Relaxed structures: Ge3Si3N8

In Ge3Si3N8, one Ge atom in 6 (site 2 of 3) was replaced by Al, In or Sb. All runs used one cell of 28 atoms, in which the atoms and the lattice relaxed.

Al substituting for Ge (site 2 of 3) in Ge3Si3N8 (Pm), 1 in 6, spin-polarized, relaxed in PBE:
28
Lattice="0 -6.0209 0 7.907 0 0.0463 -3.9134 3.0104 6.8366" pbc="T T T"
N 5.459 -3.01 0.152
N 5.428 0 0.151
Ge 5.429 -4.51 1.194
Ge 5.429 -1.51 1.194
Si 2.306 -4.53 1.562
Si 2.306 -1.491 1.562
N 1.517 -3.01 2.014
N 1.529 0 2.008
N -1.074 -4.525 2.294
N 3.917 -4.506 2.282
N -1.074 -1.496 2.294
N 3.917 -1.515 2.282
Ge -0.208 -3.01 2.767
Al -0.167 0 2.803
Ge 4.197 -1.504 4.13
Ge 4.197 1.504 4.13
N 0.018 -3.01 4.639
N 5.085 -3.01 4.723
N 0.021 0 4.66
N 5.081 0 4.729
N 2.447 -1.506 4.799
N 2.447 1.506 4.799
Si 1.65 -3.01 5.262
Si 1.638 0 5.265
Si -1.389 -3.01 5.696
Si -1.375 0 5.689
N -1.411 -1.505 6.64
N -1.411 1.505 6.64

Sb substituting for Ge (site 2 of 3) in Ge3Si3N8 (Pm), 1 in 6, relaxed in PBE:
28
Lattice="0 -6.082 0 7.9829 0 -0.011 -4.0012 3.041 6.9831" pbc="T T T"
N 5.583 -3.041 0.143
N 5.509 0 0.126
Ge 5.385 -4.545 1.159
Ge 5.385 -1.537 1.159
Si 2.353 -4.551 1.51
Si 2.353 -1.531 1.51
N 1.624 0 1.847
N 1.489 -3.041 1.968
N 3.917 -4.536 2.283
N 3.917 -1.546 2.283
N -1.232 -4.472 2.399
N -1.232 -1.61 2.399
Ge -0.195 -3.041 2.85
Sb -0.165 0 2.912
Ge 4.209 -1.527 4.143
Ge 4.209 1.527 4.143
N 0.002 -3.041 4.727
N 5.126 0 4.717
N 5.095 -3.041 4.766
N 2.455 -1.518 4.879
N 2.455 1.518 4.879
N 0.02 0 4.952
Si 1.642 -3.041 5.358
Si 1.682 0 5.41
Si -1.435 -3.041 5.78
Si -1.461 0 5.828
N -1.473 -1.519 6.74
N -1.473 1.519 6.74
